Computed properties of Rh8CuAu (P4/m)

This crystal was derived from Rh4Cu (I4/m) by replacing 50% of the Cu by Au in an ordered pattern.

Our DFT code relaxed the cell in r2SCAN, with our DFT code's soft PAW datasets, plane waves to 500 eV, Gaussian smearing of 0.1 eV. A copy was also relaxed with the hybrid HSE06 (our DFT code), PBEsol (our DFT code) and the machine-learned potential PET-MAD-S 1.6.

Computing times, on virtual CPUs of a shared AMD EPYC server
Method | k-points | One run
r2SCAN (our DFT code) | 8×5×5 | 48 s on 1 CPU
PBEsol (our DFT code) | 8×5×5 | 32 s on 1 CPU
LAK (VASP) | 8×5×5 | not given
rMS-RPBEl (VASP) | 8×5×5 | not given
HSE06 (our DFT code) | 8×5×5 | 61 s on 6 CPUs
PET-MAD-S 1.6 | n/a | under 1 s on 1 CPU
One run is the wall time to compute the 10-atom cell from scratch, at fixed geometry with those k-points, plus any analysis of its bands, orbitals and charges, which differs between methods.

HSE06 tends to make a metal's bands too wide and its moments too large, so a GGA is often nearer to measurement. The density of states is a broadened average over interpolated bands, and can be 20% or more from the value at the Fermi level itself.

{"space_group": "P4/m (No. 83)", "abc_angstrom": [6.037, 6.037, 3.814], "angles": [90, 90, 90], "sites": [["Au", "1a", 0, 0, 0], ["Cu", "1d", 0.5, 0.5, 0.5], ["Rh", "4j", 0.4036, 0.2032, 0], ["Rh", "4k", 0.1052, 0.3104, 0.5]]}

At 0 K, r2SCAN finds no imaginary vibration at the zone centre. In r2SCAN it is unstable against its elements.

Property | r2SCAN | HSE06 | PBEsol | PET-MAD-S 1.6
Formation energy (eV/atom) | 0.078 | 0.087 | 0.085 | 0.042
Volume per atom (Å³) | 13.90 | 13.75 | 13.67 | 13.92
Bulk modulus (GPa) | n/a | n/a | 265 | 223
Density of states within 0.4 eV of E_F (states/eV per atom) | 1.32 | 0.86 | 1.36 | n/a
Shear modulus (GPa) | n/a | n/a | 130 | 105
Debye temperature from elasticity (K) | n/a | n/a | 437 | 394

It has no band gap in r2SCAN, and the states at the Fermi level are mainly Rh d. It has none in HSE06 either.